Relaxed structures: C16H4F10N4

Hydrostatic pressure was applied to C16H4F10N4. The atoms and the lattice relaxed at each pressure.

C16H4F10N4 (P-1), relaxed in r2SCAN+D3(BJ):
{"group": "P-1", "cell": {"a": 4.844, "b": 7.044, "c": 10.621, "alpha": 86.48, "beta": 83.59, "gamma": 88.96}, "sites": [["C", "2i", 0.0605, 0.2813, 0.8384], ["C", "2i", 0.1117, 0.9756, 0.9564], ["C", "2i", 0.1583, 0.671, 0.0768], ["C", "2i", 0.2018, 0.1021, 0.8526], ["C", "2i", 0.2435, 0.1751, 0.3107], ["C", "2i", 0.2498, 0.7988, 0.9707], ["C", "2i", 0.3497, 0.2932, 0.4136], ["C", "2i", 0.4735, 0.1176, 0.2098], ["F", "2i", 0.0481, 0.2847, 0.257], ["F", "2i", 0.1169, 0.0212, 0.3697], ["F", "2i", 0.146, 0.3202, 0.506], ["F", "2i", 0.4355, 0.4635, 0.3623], ["F", "2i", 0.4392, 0.796, 0.5374], ["H", "2i", 0.1311, 0.3758, 0.7577], ["H", "2i", 0.2685, 0.5367, 0.0879], ["N", "2i", 0.4139, 0.0527, 0.7681], ["N", "2i", 0.4621, 0.7526, 0.885]]}

C16H4F10N4 (P-1), relaxed in rVV10:
{"group": "P-1", "cell": {"a": 4.857, "b": 7.036, "c": 10.595, "alpha": 86.16, "beta": 83.78, "gamma": 88.95}, "sites": [["C", "2i", 0.0619, 0.2846, 0.837], ["C", "2i", 0.1127, 0.9758, 0.9564], ["C", "2i", 0.1586, 0.6682, 0.0783], ["C", "2i", 0.2037, 0.1043, 0.852], ["C", "2i", 0.2401, 0.1748, 0.3117], ["C", "2i", 0.251, 0.7976, 0.9716], ["C", "2i", 0.3464, 0.2945, 0.4152], ["C", "2i", 0.47, 0.1171, 0.2102], ["F", "2i", 0.0407, 0.2858, 0.2565], ["F", "2i", 0.1118, 0.0181, 0.3719], ["F", "2i", 0.1416, 0.3222, 0.5095], ["F", "2i", 0.4323, 0.4681, 0.362], ["F", "2i", 0.4386, 0.7952, 0.5348], ["H", "2i", 0.1334, 0.3804, 0.7556], ["H", "2i", 0.2697, 0.5329, 0.0899], ["N", "2i", 0.4175, 0.0552, 0.7672], ["N", "2i", 0.4649, 0.7513, 0.8857]]}

C16H4F10N4 (P-1), relaxed in r2SCAN+rVV10:
{"group": "P-1", "cell": {"a": 4.79, "b": 7.001, "c": 10.527, "alpha": 86.48, "beta": 83.97, "gamma": 89.4}, "sites": [["C", "2i", 0.0614, 0.283, 0.8369], ["C", "2i", 0.1125, 0.9757, 0.9562], ["C", "2i", 0.1589, 0.6695, 0.0779], ["C", "2i", 0.2034, 0.1032, 0.8515], ["C", "2i", 0.2393, 0.1745, 0.3121], ["C", "2i", 0.2512, 0.7983, 0.971], ["C", "2i", 0.349, 0.2937, 0.4156], ["C", "2i", 0.4701, 0.117, 0.2107], ["F", "2i", 0.0417, 0.2845, 0.2579], ["F", "2i", 0.1109, 0.0194, 0.3717], ["F", "2i", 0.1446, 0.3207, 0.5088], ["F", "2i", 0.4356, 0.4653, 0.3633], ["F", "2i", 0.4371, 0.7952, 0.5351], ["H", "2i", 0.1326, 0.3783, 0.7553], ["H", "2i", 0.2701, 0.5346, 0.0893], ["N", "2i", 0.4169, 0.0541, 0.7667], ["N", "2i", 0.465, 0.7523, 0.885]]}

C16H4F10N4 (P-1), at 1 GPa, relaxed in r2SCAN+D3(BJ):
{"group": "P-1", "cell": {"a": 4.74, "b": 6.902, "c": 10.439, "alpha": 86.62, "beta": 84.19, "gamma": 89.94}, "sites": [["C", "2i", 0.0654, 0.2877, 0.8367], ["C", "2i", 0.1138, 0.9759, 0.9562], ["C", "2i", 0.1577, 0.6654, 0.0782], ["C", "2i", 0.2074, 0.106, 0.8515], ["C", "2i", 0.2333, 0.174, 0.3133], ["C", "2i", 0.2524, 0.7965, 0.9711], ["C", "2i", 0.3463, 0.2952, 0.4174], ["C", "2i", 0.4648, 0.1163, 0.2111], ["F", "2i", 0.0344, 0.2854, 0.259], ["F", "2i", 0.1029, 0.0165, 0.373], ["F", "2i", 0.1416, 0.322, 0.5117], ["F", "2i", 0.4338, 0.4693, 0.3645], ["F", "2i", 0.4373, 0.794, 0.5334], ["H", "2i", 0.1385, 0.3845, 0.7551], ["H", "2i", 0.2696, 0.5294, 0.0899], ["N", "2i", 0.423, 0.057, 0.7664], ["N", "2i", 0.4682, 0.7508, 0.8848]]}

C16H4F10N4 (P-1), at 1 GPa, relaxed in rVV10:
{"group": "P-1", "cell": {"a": 4.757, "b": 6.936, "c": 10.418, "alpha": 86.26, "beta": 84.4, "gamma": 89.64}, "sites": [["C", "2i", 0.0684, 0.2898, 0.8359], ["C", "2i", 0.1148, 0.976, 0.9564], ["C", "2i", 0.1568, 0.6634, 0.0794], ["C", "2i", 0.2101, 0.1073, 0.8514], ["C", "2i", 0.2298, 0.1746, 0.3136], ["C", "2i", 0.2532, 0.7956, 0.9721], ["C", "2i", 0.3427, 0.2959, 0.4186], ["C", "2i", 0.4611, 0.1165, 0.2109], ["F", "2i", 0.0272, 0.2877, 0.2579], ["F", "2i", 0.0977, 0.0155, 0.3742], ["F", "2i", 0.1369, 0.3236, 0.5146], ["F", "2i", 0.4303, 0.4721, 0.3641], ["F", "2i", 0.4372, 0.7942, 0.5312], ["H", "2i", 0.1431, 0.3875, 0.754], ["H", "2i", 0.2691, 0.5268, 0.0915], ["N", "2i", 0.4275, 0.0584, 0.7662], ["N", "2i", 0.4707, 0.7495, 0.8858]]}

C16H4F10N4 (P-1), at 1 GPa, relaxed in r2SCAN+rVV10:
{"group": "P-1", "cell": {"a": 4.699, "b": 6.892, "c": 10.355, "alpha": 93.41, "beta": 95.45, "gamma": 90.06}, "sites": [["C", "2i", 0.0671, 0.2886, 0.1643], ["C", "2i", 0.1145, 0.9759, 0.0439], ["C", "2i", 0.1577, 0.6646, 0.9209], ["C", "2i", 0.2093, 0.1063, 0.1491], ["C", "2i", 0.2295, 0.1742, 0.6859], ["C", "2i", 0.2535, 0.7962, 0.0285], ["C", "2i", 0.3453, 0.2955, 0.5811], ["C", "2i", 0.4616, 0.1163, 0.7886], ["F", "2i", 0.0288, 0.2863, 0.7407], ["F", "2i", 0.0978, 0.0166, 0.6259], ["F", "2i", 0.1401, 0.3224, 0.4862], ["F", "2i", 0.433, 0.47, 0.6346], ["F", "2i", 0.4358, 0.7937, 0.4683], ["H", "2i", 0.1413, 0.3857, 0.2464], ["H", "2i", 0.2703, 0.5282, 0.909], ["N", "2i", 0.4263, 0.0574, 0.2344], ["N", "2i", 0.4709, 0.7504, 0.1149]]}

C16H4F10N4 (P-1), at 2 GPa, relaxed in r2SCAN+D3(BJ):
{"group": "P-1", "cell": {"a": 4.665, "b": 6.835, "c": 10.296, "alpha": 93.32, "beta": 95.32, "gamma": 90.36}, "sites": [["C", "2i", 0.0712, 0.2916, 0.164], ["C", "2i", 0.1155, 0.976, 0.0438], ["C", "2i", 0.1558, 0.6618, 0.9209], ["C", "2i", 0.2129, 0.1081, 0.1489], ["C", "2i", 0.2245, 0.1742, 0.6855], ["C", "2i", 0.254, 0.7948, 0.0284], ["C", "2i", 0.3426, 0.2962, 0.5801], ["C", "2i", 0.4572, 0.1162, 0.7886], ["F", "2i", 0.0232, 0.2874, 0.7402], ["F", "2i", 0.0913, 0.0151, 0.6256], ["F", "2i", 0.1372, 0.3232, 0.4845], ["F", "2i", 0.4313, 0.472, 0.634], ["F", "2i", 0.4371, 0.7936, 0.4693], ["H", "2i", 0.1473, 0.3897, 0.246], ["H", "2i", 0.2686, 0.5247, 0.9089], ["N", "2i", 0.4317, 0.0591, 0.2341], ["N", "2i", 0.473, 0.7491, 0.1149]]}

C16H4F10N4 (P-1), at 2 GPa, relaxed in rVV10:
{"group": "P-1", "cell": {"a": 4.688, "b": 6.87, "c": 10.291, "alpha": 93.65, "beta": 95.17, "gamma": 90.07}, "sites": [["C", "2i", 0.0736, 0.2934, 0.1646], ["C", "2i", 0.1164, 0.9761, 0.0436], ["C", "2i", 0.1552, 0.6602, 0.9199], ["C", "2i", 0.2151, 0.1094, 0.1488], ["C", "2i", 0.2217, 0.1745, 0.6853], ["C", "2i", 0.2547, 0.7941, 0.0275], ["C", "2i", 0.339, 0.2966, 0.5793], ["C", "2i", 0.4541, 0.1162, 0.7889], ["F", "2i", 0.0169, 0.2892, 0.7414], ["F", "2i", 0.087, 0.0137, 0.6249], ["F", "2i", 0.1328, 0.3246, 0.4821], ["F", "2i", 0.4278, 0.4745, 0.6348], ["F", "2i", 0.4373, 0.7939, 0.4712], ["H", "2i", 0.1512, 0.3924, 0.2467], ["H", "2i", 0.2683, 0.5225, 0.9076], ["N", "2i", 0.4355, 0.0606, 0.2342], ["N", "2i", 0.4752, 0.7481, 0.114]]}

C16H4F10N4 (P-1), at 2 GPa, relaxed in r2SCAN+rVV10:
{"group": "P-1", "cell": {"a": 4.632, "b": 6.827, "c": 10.231, "alpha": 93.33, "beta": 95.03, "gamma": 90.44}, "sites": [["C", "2i", 0.0729, 0.2922, 0.1647], ["C", "2i", 0.1162, 0.9759, 0.0439], ["C", "2i", 0.1556, 0.661, 0.9203], ["C", "2i", 0.2146, 0.1083, 0.1492], ["C", "2i", 0.2211, 0.1744, 0.685], ["C", "2i", 0.2549, 0.7944, 0.0281], ["C", "2i", 0.3414, 0.2963, 0.579], ["C", "2i", 0.4544, 0.1163, 0.7885], ["F", "2i", 0.0185, 0.2883, 0.74], ["F", "2i", 0.0867, 0.0152, 0.6251], ["F", "2i", 0.1356, 0.3234, 0.4828], ["F", "2i", 0.4304, 0.4725, 0.6333], ["F", "2i", 0.4363, 0.7937, 0.4707], ["H", "2i", 0.1501, 0.3906, 0.247], ["H", "2i", 0.2689, 0.5236, 0.9081], ["N", "2i", 0.4346, 0.0594, 0.2347], ["N", "2i", 0.4752, 0.7487, 0.1146]]}

C16H4F10N4 (P-1), at 4 GPa, relaxed in r2SCAN+D3(BJ):
{"group": "P-1", "cell": {"a": 4.562, "b": 6.745, "c": 10.092, "alpha": 93.26, "beta": 94.65, "gamma": 90.86}, "sites": [["C", "2i", 0.0796, 0.2968, 0.165], ["C", "2i", 0.1181, 0.976, 0.0438], ["C", "2i", 0.1533, 0.6569, 0.9195], ["C", "2i", 0.2115, 0.1744, 0.6839], ["C", "2i", 0.2208, 0.1109, 0.1492], ["C", "2i", 0.2566, 0.7925, 0.0276], ["C", "2i", 0.3368, 0.2972, 0.5768], ["C", "2i", 0.4458, 0.116, 0.7885], ["F", "2i", 0.007, 0.2904, 0.7391], ["F", "2i", 0.0744, 0.0131, 0.6241], ["F", "2i", 0.1307, 0.3254, 0.4793], ["F", "2i", 0.4274, 0.4751, 0.6326], ["F", "2i", 0.4377, 0.7936, 0.4731], ["H", "2i", 0.1602, 0.3967, 0.2473], ["H", "2i", 0.2676, 0.5185, 0.9069], ["N", "2i", 0.4443, 0.062, 0.2348], ["N", "2i", 0.4805, 0.7469, 0.1142]]}

C16H4F10N4 (P-1), at 4 GPa, relaxed in rVV10:
{"group": "P-1", "cell": {"a": 4.59, "b": 6.781, "c": 10.104, "alpha": 93.57, "beta": 94.56, "gamma": 90.67}, "sites": [["C", "2i", 0.082, 0.2983, 0.1655], ["C", "2i", 0.1187, 0.9762, 0.0436], ["C", "2i", 0.1523, 0.6557, 0.9186], ["C", "2i", 0.2098, 0.1744, 0.684], ["C", "2i", 0.2228, 0.112, 0.1492], ["C", "2i", 0.2568, 0.792, 0.0267], ["C", "2i", 0.3339, 0.2975, 0.5764], ["C", "2i", 0.4436, 0.1158, 0.7889], ["F", "2i", 0.002, 0.2917, 0.7404], ["F", "2i", 0.071, 0.0113, 0.6238], ["F", "2i", 0.1269, 0.3267, 0.4775], ["F", "2i", 0.4249, 0.4773, 0.6338], ["F", "2i", 0.4378, 0.794, 0.4746], ["H", "2i", 0.164, 0.3989, 0.2479], ["H", "2i", 0.2668, 0.5168, 0.9057], ["N", "2i", 0.4476, 0.0634, 0.2347], ["N", "2i", 0.4817, 0.7461, 0.1133]]}

C16H4F10N4 (P-1), at 4 GPa, relaxed in r2SCAN+rVV10:
{"group": "P-1", "cell": {"a": 4.537, "b": 6.739, "c": 10.044, "alpha": 93.22, "beta": 94.48, "gamma": 90.95}, "sites": [["C", "2i", 0.0817, 0.2973, 0.1654], ["C", "2i", 0.1187, 0.9759, 0.0439], ["C", "2i", 0.1527, 0.6564, 0.9192], ["C", "2i", 0.2082, 0.1746, 0.6836], ["C", "2i", 0.2227, 0.111, 0.1494], ["C", "2i", 0.2573, 0.7923, 0.0274], ["C", "2i", 0.3353, 0.2972, 0.5759], ["C", "2i", 0.4431, 0.1161, 0.7885], ["F", "2i", 0.0028, 0.2912, 0.7388], ["F", "2i", 0.0699, 0.0131, 0.6239], ["F", "2i", 0.1287, 0.3257, 0.4779], ["F", "2i", 0.4267, 0.4752, 0.632], ["F", "2i", 0.438, 0.7939, 0.4742], ["H", "2i", 0.1638, 0.3974, 0.2478], ["H", "2i", 0.2674, 0.5177, 0.9064], ["N", "2i", 0.4474, 0.0622, 0.2351], ["N", "2i", 0.4824, 0.7465, 0.114]]}
